Relaxed structures: CsOs2O6

One point defect at a time was put into CsOs2O6: O vacancy; Cs vacancy; Os interstitial. The perfect cell has 36 atoms. Its lattice was held, and the atoms relaxed.

A neutral O vacancy in CsOs2O6 (I41/amd), 36-atom cell, relaxed in r2SCAN:
35
Lattice="5.0753 0 5.0753 5.0753 0 -5.0753 0 10.1505 0" pbc="T T T"
O 5.091 8.191 -5.029
Os 3.818 8.878 -3.798
O 5.072 0.016 -3.188
O 5.477 2.571 -2.643
O 2.569 5.662 -2.555
Cs 7.509 7.705 -2.591
O 7.546 0.751 -2.486
O 4.456 7.622 -2.53
O 5.203 5.141 -1.807
Os 6.329 3.673 -1.444
Os 3.889 6.361 -1.232
Os 1.27 8.878 -1.231
O 7.595 2.614 -0.558
O 2.524 7.559 -0.638
O 1.962 0 0
Cs 5.112 0 0
O 8.231 0 0
O 5.146 3.146 -0.031
Cs 0.107 5.075 0
O 3.17 5.075 0
O 5.146 7.005 0.031
O 2.524 2.591 0.638
O 7.595 7.537 0.558
Os 1.27 1.273 1.231
Os 3.889 3.789 1.232
Os 6.329 6.477 1.444
O 5.203 5.01 1.807
O 4.456 2.528 2.53
O 7.546 9.4 2.486
Cs 7.509 2.446 2.591
O 2.569 4.489 2.555
O 5.477 7.58 2.643
O 5.072 10.135 3.188
Os 3.818 1.272 3.798
O 5.091 1.959 5.029

A neutral O vacancy in CsOs2O6 (I41/amd), 36-atom cell, relaxed in PBEsol:
35
Lattice="5.0674 0 5.0674 5.0674 0 -5.0674 0 10.1347 0" pbc="T T T"
O 5.088 8.17 -5.023
Os 3.818 8.861 -3.794
O 5.071 0.009 -3.166
O 5.461 2.558 -2.645
Cs 7.487 7.691 -2.583
O 7.548 0.746 -2.488
O 2.553 5.662 -2.549
O 4.461 7.6 -2.536
O 5.176 5.12 -1.8
Os 6.31 3.667 -1.431
Os 3.872 6.345 -1.24
Os 1.268 8.863 -1.237
O 7.572 2.575 -0.57
O 2.52 7.548 -0.636
O 1.944 0 0
Cs 5.121 0 0
O 8.243 0 0
O 5.147 3.145 -0.012
Cs 0.146 5.067 0
O 3.154 5.067 0
O 5.147 6.99 0.012
O 2.52 2.587 0.636
O 7.572 7.56 0.57
Os 1.268 1.271 1.237
Os 3.872 3.79 1.24
Os 6.31 6.468 1.431
O 5.176 5.015 1.8
O 4.461 2.535 2.536
O 2.553 4.472 2.549
O 7.548 9.389 2.488
Cs 7.487 2.444 2.583
O 5.461 7.576 2.645
O 5.071 10.125 3.166
Os 3.818 1.274 3.794
O 5.088 1.965 5.023

A neutral Cs vacancy in CsOs2O6 (I41/amd), 36-atom cell, relaxed in r2SCAN:
{"group": "P-4m2", "cell": {"a": 7.178, "c": 10.151}, "sites": [["Cs", "1b", 0.5, 0.5, 0], ["Cs", "2g", 0, 0.5, 0.7401], ["O", "2e", 0, 0, 0.174], ["O", "2f", 0.5, 0.5, 0.317], ["O", "2g", 0, 0.5, 0.0527], ["O", "2g", 0, 0.5, 0.4427], ["O", "4h", 0.195, 0.195, 0], ["O", "4i", 0.31, 0.31, 0.5], ["O", "8l", 0.1849, 0.3166, 0.2491], ["Os", "4j", 0, 0.2507, 0.1238], ["Os", "4k", 0.2487, 0.5, 0.3761]]}

A neutral Os interstitial in CsOs2O6 (I41/amd), 36-atom cell, relaxed in r2SCAN:
37
Lattice="5.0753 0 5.0753 5.0753 0 -5.0753 0 10.1505 0" pbc="T T T"
Os 6.393 1.223 -3.73
O 5.057 0.006 -2.977
Cs 2.703 2.471 -2.652
O 4.487 7.489 -2.667
O 5.826 2.602 -2.551
O 7.645 0.669 -2.428
O 2.499 9.576 -2.364
O 5.201 5.22 -1.903
Os 6.475 3.892 -1.32
Os 3.798 6.267 -1.19
O 2.41 7.454 -0.744
O 7.829 2.764 -0.629
Cs 0.471 4.551 -0.34
O 7.235 5.422 -0.16
O 0.098 1.776 0.031
O 5.28 3.276 -0.004
O 3.262 4.947 -0.03
O 9.885 8.077 0.004
Cs 5.007 0.099 0.088
O 4.837 7.14 0.124
O 8.148 0.254 0.163
O 1.846 9.905 0.206
O 7.31 7.955 0.255
O 2.685 2.372 0.541
Os 8.577 6.703 0.924
Os 3.887 3.683 1.221
Os 6.176 6.403 1.21
Os 8.772 9.108 1.326
O 5.177 5.004 1.891
O 7.822 5.547 2.285
Cs 2.515 7.642 2.338
O 2.613 4.461 2.418
O 4.659 2.484 2.502
O 5.674 7.633 2.533
O 4.988 10.056 3.277
Os 3.858 1.346 3.843
Os 6.261 8.812 3.856

A neutral Os interstitial in CsOs2O6 (I41/amd), 36-atom cell, relaxed in PBEsol:
37
Lattice="5.0674 0 5.0674 5.0674 0 -5.0674 0 10.1347 0" pbc="T T T"
Os 6.383 1.226 -3.722
O 5.038 0.016 -2.975
Cs 2.709 2.454 -2.667
O 4.492 7.488 -2.659
O 5.817 2.604 -2.543
O 7.629 0.669 -2.425
O 2.47 9.553 -2.37
O 5.202 5.219 -1.897
Os 6.469 3.894 -1.317
Os 3.795 6.261 -1.194
O 2.403 7.442 -0.742
O 7.819 2.764 -0.627
Cs 0.479 4.527 -0.378
O 7.233 5.41 -0.152
O 0.099 1.781 0.031
O 5.268 3.27 -0.005
O 3.247 4.94 -0.032
O 9.872 8.061 0.015
Cs 4.988 0.108 0.1
O 4.833 7.133 0.12
O 8.119 0.272 0.182
O 7.321 7.931 0.241
O 1.84 9.888 0.214
O 2.675 2.371 0.539
Os 8.588 6.675 0.928
Os 3.885 3.683 1.22
Os 6.178 6.401 1.203
Os 8.754 9.086 1.327
O 5.17 4.998 1.876
O 7.809 5.528 2.283
Cs 2.516 7.623 2.325
O 2.613 4.464 2.414
O 4.65 2.48 2.503
O 5.661 7.616 2.53
O 4.96 10.032 3.289
Os 3.846 1.341 3.844
Os 6.243 8.792 3.86
